Relaxed structures: Nb4Pd3P8

Hydrostatic pressure was applied to Nb4Pd3P8. The atoms and the lattice relaxed at each pressure.

Nb4Pd3P8 (P-4m2), at 3 GPa, relaxed in PBE (VASP):
{"group": "P-4m2", "cell": {"a": 3.573, "c": 17.761}, "sites": [["Nb", "2g", 0, 0.5, 0.3503], ["Nb", "2g", 0, 0.5, 0.8595], ["P", "2e", 0, 0, 0.2452], ["P", "2f", 0.5, 0.5, 0.2455], ["P", "2g", 0, 0.5, 0.088], ["P", "2g", 0, 0.5, 0.5975], ["Pd", "1b", 0.5, 0.5, 0], ["Pd", "1c", 0.5, 0.5, 0.5], ["Pd", "1d", 0, 0, 0.5]]}

Nb4Pd3P8 (P-4m2), at 6 GPa, relaxed in PBE (VASP):
{"group": "P-4m2", "cell": {"a": 3.555, "c": 17.651}, "sites": [["Nb", "2g", 0, 0.5, 0.3504], ["Nb", "2g", 0, 0.5, 0.8599], ["P", "2e", 0, 0, 0.245], ["P", "2f", 0.5, 0.5, 0.2454], ["P", "2g", 0, 0.5, 0.088], ["P", "2g", 0, 0.5, 0.5979], ["Pd", "1b", 0.5, 0.5, 0], ["Pd", "1c", 0.5, 0.5, 0.5], ["Pd", "1d", 0, 0, 0.5]]}

Nb4Pd3P8 (P-4m2), at 9 GPa, relaxed in PBE (VASP):
{"group": "P-4m2", "cell": {"a": 3.538, "c": 17.547}, "sites": [["Nb", "2g", 0, 0.5, 0.3505], ["Nb", "2g", 0, 0.5, 0.8603], ["P", "2e", 0, 0, 0.2448], ["P", "2f", 0.5, 0.5, 0.2453], ["P", "2g", 0, 0.5, 0.088], ["P", "2g", 0, 0.5, 0.5983], ["Pd", "1b", 0.5, 0.5, 0], ["Pd", "1c", 0.5, 0.5, 0.5], ["Pd", "1d", 0, 0, 0.5]]}

Nb4Pd3P8 (P-4m2), at 12 GPa, relaxed in PBE (VASP):
{"group": "P-4m2", "cell": {"a": 3.522, "c": 17.449}, "sites": [["Nb", "2g", 0, 0.5, 0.3505], ["Nb", "2g", 0, 0.5, 0.8607], ["P", "2e", 0, 0, 0.2447], ["P", "2f", 0.5, 0.5, 0.2452], ["P", "2g", 0, 0.5, 0.088], ["P", "2g", 0, 0.5, 0.5986], ["Pd", "1b", 0.5, 0.5, 0], ["Pd", "1c", 0.5, 0.5, 0.5], ["Pd", "1d", 0, 0, 0.5]]}
